Y2LuAuZn2 (P-3m1)

This crystal was built from Y3AuZn2 (P-3m1) by replacing 33.3% of the Y by Tb in an ordered pattern, then replacing Tb by Lu.

Method
PBEsol: plane-wave DFT (our DFT code), gave the structure
HSE06: hybrid DFT (our DFT code), relaxed for itself
PET-OMat-S: machine-learned potential, relaxed for itself
r2SCAN: meta-GGA DFT (VASP), relaxed for itself

Computing times, on virtual CPUs of a shared AMD EPYC server
Method | k-points | One run
PBEsol (our DFT code) | 9×9×6 | 48 s on 1 CPU
r2SCAN (VASP) | 9×9×6 | not given
r2SCAN-L (VASP) | 9×9×6 | not given
HSE06 (our DFT code) | 7×7×5 | 85 s on 8 CPUs
HSE12 (our DFT code) | 7×7×5 | 1.8 min on 6 CPUs
PET-OMat-S | n/a | under 1 s on 1 CPU
One run is the wall time to compute the 6-atom cell from scratch, at fixed geometry with those k-points, plus any analysis of its bands, orbitals and charges, which differs between methods.

HSE06 tends to make a metal's bands too wide and its moments too large, so a GGA is often nearer to measurement. The density of states is a broadened average over interpolated bands, and can be 20% or more from the value at the Fermi level itself.

Structure
Trigonal, P-3m1 (No. 164), with a = 4.947 Å, c = 6.091 Å
Zn 2d (2/3, 1/3, 0.152)
Lu 1a (0, 0, 0)
Y 2d (1/3, 2/3, 0.330)
Au 1b (0, 0, 1/2)

Stability
At 0 K, PBEsol finds no imaginary vibration at the zone centre.

Properties
Property | PBEsol | HSE06 | PET-OMat-S | r2SCAN
Formation energy (eV/atom) | −0.521 | −0.560 | −0.548 | −0.581
Volume per atom (Å³) | 21.51 | 22.68 | 22.52 | 22.20
Bulk modulus (GPa) | 80 | n/a | 70 | n/a
Density of states at E_F (states/eV per atom) | 0.74 | 0.58 | n/a | 0.61
Shear modulus (GPa) | 35 | n/a | 35 | n/a
Debye temperature from elasticity (K) | 239 | n/a | 240 | n/a
Highest phonon at Γ (cm⁻¹) | 173 | n/a | 167 | n/a

It has no band gap in PBEsol. It has none in HSE06 or HSE12 either.